CsNa4Cl5 (Immm)

This crystal was derived from KNa4Cl5 (Immm) by replacing K by Cs.

We optimised the atoms and lattice with plane-wave PBEsol in VASP, keeping the symmetry. We then ran the hybrid HSE06@PBE (GPAW) on the result. For comparison we relaxed it with the machine-learned potential PET-OMAD-S.

Computing times, on virtual CPUs of a shared server
Method | k-points | One run
PBEsol (VASP) | 7×7×7 | not given
HSE06@PBE (GPAW) | 4×4×4 | 39 min on 4 CPUs
PET-OMAD-S | n/a | under 1 s on 1 CPU
One run is the wall time to compute the 10-atom cell from scratch, at fixed geometry with those k-points, plus any analysis of its bands, orbitals and charges, which differs between methods.

A machine-learned potential finds that this structure, once disturbed, distorts and gains at least 49 meV per atom.

Property | Method and value
Band gap (eV) | PBEsol gives 4.43, HSE06@PBE gives 5.82
Formation energy (eV/atom) | PBEsol gives −1.804, PET-OMAD-S gives −1.804
Volume per atom (Å³) | PBEsol gives 26.36, PET-OMAD-S gives 26.46
Harmonic-mean electron mass (m_e) | PBEsol gives 0.409

In PBEsol the gap is indirect; the valence edge is mainly Cl p; the conduction edge is mainly Na s and Cl s.

At 0 K, PET-OMAD-S finds it unstable, with imaginary vibration at the zone centre (down to 54i cm⁻¹).

data_CsNa4Cl5
_symmetry_space_group_name_H-M 'Immm'
_symmetry_Int_Tables_number 71
_cell_length_a 4.053
_cell_length_b 6.217
_cell_length_c 20.923
_cell_angle_alpha 90
_cell_angle_beta 90
_cell_angle_gamma 90
loop_
_atom_site_label
_atom_site_fract_x
_atom_site_fract_y
_atom_site_fract_z
Na1 0 0 0.3932
Na2 0 0 0.2101
Cl1 0.5 0 0.1235
Cl2 0 0.5 0.1966
Cl3 0 0.5 0
Cs1 0 0 0

Cs has 6 Cl at 3.11 to 3.28 Å; Na has 6 Cl at 2.72 to 3.13 Å.